Relaxed structures: Ru15Au

A second Au atom was put on Ru sites at different distances from the first, in Au-doped Ru. All runs used one cell of 16 atoms, in which the atoms and the lattice relaxed.

Ru15Au (Fmm2), relaxed in PBEsol:
{"group": "Fmm2", "cell": {"a": 8.556, "b": 10.807, "c": 9.361}, "sites": [["Au", "4a", 0, 0, 0.9577], ["Ru", "4a", 0, 0, 0.4585], ["Ru", "8b", 0.25, 0.25, 0.2926], ["Ru", "8c", 0, 0.1266, 0.2107], ["Ru", "8c", 0, 0.1271, 0.7056], ["Ru", "8c", 0, 0.2468, 0.4583], ["Ru", "8d", 0.2452, 0, 0.2896], ["Ru", "16e", 0.2453, 0.1266, 0.5425]]}

Ru7Au (C2/m), close pair, relaxed in PBEsol:
{"group": "C2/m", "cell": {"a": 8.627, "b": 10.863, "c": 6.371, "beta": 132.54}, "sites": [["Au", "4i", 0.2142, 0, 0.1727], ["Ru", "4i", 0.2058, 0.5, 0.1708], ["Ru", "8j", 0.0412, 0.1282, 0.3407], ["Ru", "8j", 0.0446, 0.3712, 0.3288], ["Ru", "8j", 0.2071, 0.2541, 0.1642]]}

Ru7Au (C2/c), middle pair, relaxed in PBEsol:
{"group": "C2/c", "cell": {"a": 8.641, "b": 9.406, "c": 6.916, "beta": 128.5}, "sites": [["Au", "4e", 0, 0.0807, 0.75], ["Ru", "4e", 0, 0.4179, 0.25], ["Ru", "8f", 0.1205, 0.3356, 0.0017], ["Ru", "8f", 0.131, 0.1721, 0.5029], ["Ru", "8f", 0.2402, 0.4154, 0.7412]]}

Ru7Au (Pmm2), far pair, relaxed in PBEsol:
{"group": "Pmm2", "cell": {"a": 4.296, "b": 5.434, "c": 4.703}, "sites": [["Au", "1a", 0, 0, 0.6655], ["Ru", "1b", 0, 0.5, 0.6654], ["Ru", "1c", 0.5, 0, 0.3252], ["Ru", "1d", 0.5, 0.5, 0.3379], ["Ru", "2g", 0, 0.2586, 0.1655], ["Ru", "2h", 0.5, 0.2558, 0.8375]]}
